Relaxed structures: Bi2Te2S

In Bi2Te2S, every Bi atom was replaced by P, Sc or La. Each began in the structure of Bi2Te2S, and the atoms and the lattice relaxed within its symmetry.

Bi2Te2S (R-3m), relaxed in vdW-DF2 (VASP):
{"group": "R-3m", "cell": {"a": 4.447, "c": 31.742}, "sites": [["Bi", "6c", 0, 0, 0.3905], ["S", "3a", 0, 0, 0], ["Te", "6c", 0, 0, 0.2191]]}

Bi2Te2S (R-3m), relaxed in vdW-DF-C09 (SIESTA):
{"group": "R-3m", "cell": {"a": 4.265, "c": 29.266}, "sites": [["Bi", "6c", 0, 0, 0.3918], ["S", "3a", 0, 0, 0], ["Te", "6c", 0, 0, 0.2131]]}

P2Te2S (R-3m), unstable to distortion according to a learned potential, relaxed in r2SCAN+D3(BJ) (our DFT code):
{"group": "R-3m", "cell": {"a": 3.757, "c": 28.382}, "sites": [["P", "6c", 0, 0, 0.385], ["S", "3a", 0, 0, 0], ["Te", "6c", 0, 0, 0.2265]]}

P2Te2S (R-3m), unstable to distortion according to a learned potential, relaxed in vdW-DF2 (VASP):
{"group": "R-3m", "cell": {"a": 3.961, "c": 30.188}, "sites": [["P", "6c", 0, 0, 0.3866], ["S", "3a", 0, 0, 0], ["Te", "6c", 0, 0, 0.227]]}

P2Te2S (R-3m), unstable to distortion according to a learned potential, relaxed in HSE06+D3(BJ) (our DFT code):
{"group": "R-3m", "cell": {"a": 3.693, "c": 27.108}, "sites": [["P", "6c", 0, 0, 0.3857], ["S", "3a", 0, 0, 0], ["Te", "6c", 0, 0, 0.2237]]}

P2Te2S (R-3m), unstable to distortion according to a learned potential, relaxed in vdW-DF-C09 (SIESTA):
{"group": "R-3m", "cell": {"a": 3.782, "c": 27.663}, "sites": [["P", "6c", 0, 0, 0.3854], ["S", "3a", 0, 0, 0], ["Te", "6c", 0, 0, 0.2229]]}

Sc2Te2S (R-3m), relaxed in r2SCAN+D3(BJ) (our DFT code):
{"group": "R-3m", "cell": {"a": 3.911, "c": 29.272}, "sites": [["S", "3a", 0, 0, 0], ["Sc", "6c", 0, 0, 0.3874], ["Te", "6c", 0, 0, 0.2225]]}

Sc2Te2S (R-3m), relaxed in rVV10 (our DFT code):
{"group": "R-3m", "cell": {"a": 3.945, "c": 29.423}, "sites": [["S", "3a", 0, 0, 0], ["Sc", "6c", 0, 0, 0.3873], ["Te", "6c", 0, 0, 0.2216]]}

Sc2Te2S (R-3m), relaxed in vdW-DF2 (VASP):
{"group": "R-3m", "cell": {"a": 4.051, "c": 30.616}, "sites": [["S", "3a", 0, 0, 0], ["Sc", "6c", 0, 0, 0.3869], ["Te", "6c", 0, 0, 0.2252]]}

Sc2Te2S (R-3m), relaxed in HSE06+D3(BJ) (our DFT code):
{"group": "R-3m", "cell": {"a": 3.844, "c": 28.299}, "sites": [["S", "3a", 0, 0, 0], ["Sc", "6c", 0, 0, 0.3885], ["Te", "6c", 0, 0, 0.2192]]}

Sc2Te2S (R-3m), relaxed in vdW-DF-C09 (SIESTA):
{"group": "R-3m", "cell": {"a": 3.829, "c": 28.662}, "sites": [["S", "3a", 0, 0, 0], ["Sc", "6c", 0, 0, 0.3864], ["Te", "6c", 0, 0, 0.2192]]}

La2Te2S (R-3m), relaxed in r2SCAN+D3(BJ) (our DFT code):
{"group": "R-3m", "cell": {"a": 4.486, "c": 30.561}, "sites": [["La", "6c", 0, 0, 0.3909], ["S", "3a", 0, 0, 0], ["Te", "6c", 0, 0, 0.2207]]}

La2Te2S (R-3m), relaxed in rVV10 (our DFT code):
{"group": "R-3m", "cell": {"a": 4.504, "c": 30.528}, "sites": [["La", "6c", 0, 0, 0.3913], ["S", "3a", 0, 0, 0], ["Te", "6c", 0, 0, 0.2188]]}

La2Te2S (R-3m), relaxed in vdW-DF2 (VASP):
{"group": "R-3m", "cell": {"a": 4.612, "c": 31.805}, "sites": [["La", "6c", 0, 0, 0.3907], ["S", "3a", 0, 0, 0], ["Te", "6c", 0, 0, 0.2221]]}

La2Te2S (R-3m), relaxed in HSE06+D3(BJ) (our DFT code):
{"group": "R-3m", "cell": {"a": 4.396, "c": 29.592}, "sites": [["La", "6c", 0, 0, 0.392], ["S", "3a", 0, 0, 0], ["Te", "6c", 0, 0, 0.217]]}

La2Te2S (R-3m), relaxed in vdW-DF-C09 (SIESTA):
{"group": "R-3m", "cell": {"a": 4.406, "c": 29.861}, "sites": [["La", "6c", 0, 0, 0.3912], ["S", "3a", 0, 0, 0], ["Te", "6c", 0, 0, 0.217]]}
